Relaxed structures: MoGaSi

Films of MoGaSi with (0001) faces were cut to different thicknesses. Each has the bulk's composition, and bare surfaces. The in-plane lattice was held at the bulk's, and all atoms relaxed.

The (0001) surface of MoGaSi (P3212), 6.6 Å film, relaxed in PBE (VASP):
9
Lattice="4.7823 0 0 -2.3911 4.1416 0 0 0 17.4014" pbc="T T F"
Ga 1.304 3.527 6.337
Si -1.117 2.115 6.492
Mo 1.361 0.748 6.62
Ga 0 1.306 8.701
Mo 2.391 2.638 8.701
Si 0 3.984 8.701
Mo 3.421 0.748 10.782
Si 1.117 2.115 10.909
Ga -1.304 3.527 11.064

The (0001) surface of MoGaSi (P3212), 8.8 Å film, relaxed in PBE (VASP):
12
Lattice="4.7823 0 0 -2.3911 4.1416 0 0 0 19.6021" pbc="T T F"
Ga 1.273 3.454 6.351
Si -1.18 2.069 6.519
Mo 1.322 0.677 6.587
Ga 0.026 1.313 8.683
Mo 2.389 2.65 8.743
Si 0.012 4.015 8.676
Mo 3.49 0.744 10.859
Si 1.092 2.144 10.926
Ga -1.241 3.508 10.919
Mo 1.247 0.806 13.015
Si -1.189 2.085 13.083
Ga 1.236 3.517 13.251

The (0001) surface of MoGaSi (P3212), 11.0 Å film, relaxed in PBE (VASP):
15
Lattice="4.7823 0 0 -2.3911 4.1416 0 0 0 21.8028" pbc="T T F"
Ga 1.24 3.472 6.349
Si -1.196 2.087 6.518
Mo 1.294 0.694 6.588
Ga -0.001 1.349 8.692
Mo 2.372 2.692 8.726
Si 0.001 4.055 8.686
Mo 3.502 0.739 10.901
Si 1.124 2.112 10.901
Ga -1.243 3.479 10.901
Mo 1.246 0.742 13.077
Si -1.12 2.113 13.117
Ga 1.222 3.468 13.111
Mo 2.437 2.673 15.214
Si -0.014 4.134 15.284
Ga 0.004 1.332 15.453

The (0001) surface of MoGaSi (P3212), 13.2 Å film, relaxed in PBE (VASP):
18
Lattice="4.7823 0 0 -2.3911 4.1416 0 0 0 24.0035" pbc="T T F"
Ga 1.27 3.484 6.345
Si -1.165 2.094 6.513
Mo 1.322 0.702 6.596
Ga 0.022 1.354 8.691
Mo 2.394 2.696 8.721
Si 0.031 4.053 8.683
Mo 3.533 0.737 10.895
Si 1.15 2.105 10.907
Ga -1.211 3.485 10.903
Mo 1.249 0.737 13.108
Si -1.15 2.105 13.096
Ga 1.211 3.485 13.1
Ga -0.022 1.354 15.312
Mo 2.388 2.696 15.283
Si -0.031 4.053 15.321
Mo 3.46 0.702 17.408
Si 1.165 2.094 17.49
Ga -1.27 3.484 17.659
